Relaxed structures: WMoO6

A uniaxial stress strained WMoO6 along [111]. Positive strain is tensile. The atoms and the rest of the lattice relaxed, so that the only stress is the imposed one.

WMoO6 (Fm-3m), unstable to distortion according to a learned potential, relaxed in PBE (ABINIT):
{"group": "Fm-3m", "cell": {"a": 7.641}, "sites": [["Mo", "4a", 0, 0, 0], ["O", "24e", 0, 0, 0.2496], ["W", "4b", 0, 0, 0.5]]}

WMoO6 (Fm-3m), unstable to distortion according to a learned potential, relaxed in TPSS (VASP):
{"group": "Fm-3m", "cell": {"a": 7.661}, "sites": [["Mo", "4a", 0, 0, 0], ["O", "24e", 0, 0, 0.2494], ["W", "4b", 0, 0, 0.5]]}

WMoO6 (Fm-3m), -0.5% uniaxial strain along [111], relaxed in PBE (ABINIT):
{"group": "R-3m", "cell": {"a": 5.413, "c": 13.168}, "sites": [["Mo", "3a", 0, 0, 0], ["O", "18h", 0.0005, 0.5003, 0.7499], ["W", "3b", 0, 0, 0.5]]}

WMoO6 (Fm-3m), +0.5% uniaxial strain along [111], relaxed in PBE (ABINIT):
{"group": "R-3m", "cell": {"a": 5.393, "c": 13.3}, "sites": [["Mo", "3a", 0, 0, 0], ["O", "18h", 0.0005, 0.5003, 0.7499], ["W", "3b", 0, 0, 0.5]]}

WMoO6 (Fm-3m), +1% uniaxial strain along [111], relaxed in PBE (ABINIT):
{"group": "R-3m", "cell": {"a": 5.383, "c": 13.366}, "sites": [["Mo", "3a", 0, 0, 0], ["O", "18h", 0.0005, 0.5002, 0.7499], ["W", "3b", 0, 0, 0.5]]}

WMoO6 (Fm-3m), +1% uniaxial strain along [111], relaxed in TPSS (VASP):
{"group": "R-3m", "cell": {"a": 5.398, "c": 13.403}, "sites": [["Mo", "3a", 0, 0, 0], ["O", "18h", 0.0007, 0.5004, 0.7498], ["W", "3b", 0, 0, 0.5]]}

WMoO6 (Fm-3m), +1% uniaxial strain along [111], other dimensions held, relaxed in PBE (ABINIT):
{"group": "R-3m", "cell": {"a": 5.403, "c": 13.366}, "sites": [["Mo", "3a", 0, 0, 0], ["O", "18h", 0.0005, 0.5002, 0.7499], ["W", "3b", 0, 0, 0.5]]}
